Relaxed structures: NiMnSb

In NiMnSb, every Mn atom was replaced by Sc, Cr or Zn. Each began in the structure of NiMnSb, and the atoms and the lattice relaxed within its symmetry.

NiCrSb (F-43m), spin-polarized, relaxed in PBEsol (GPAW):
{"group": "F-43m", "cell": {"a": 5.795}, "sites": [["Cr", "4d", 0.25, 0.25, 0.75], ["Ni", "4a", 0, 0, 0], ["Sb", "4c", 0.25, 0.25, 0.25]]}

NiZnSb (F-43m), held on the lattice of NiMnSb, spin-polarized, relaxed in PBEsol (GPAW):
{"group": "F-43m", "cell": {"a": 5.816}, "sites": [["Ni", "4a", 0, 0, 0], ["Sb", "4c", 0.25, 0.25, 0.25], ["Zn", "4d", 0.25, 0.25, 0.75]]}
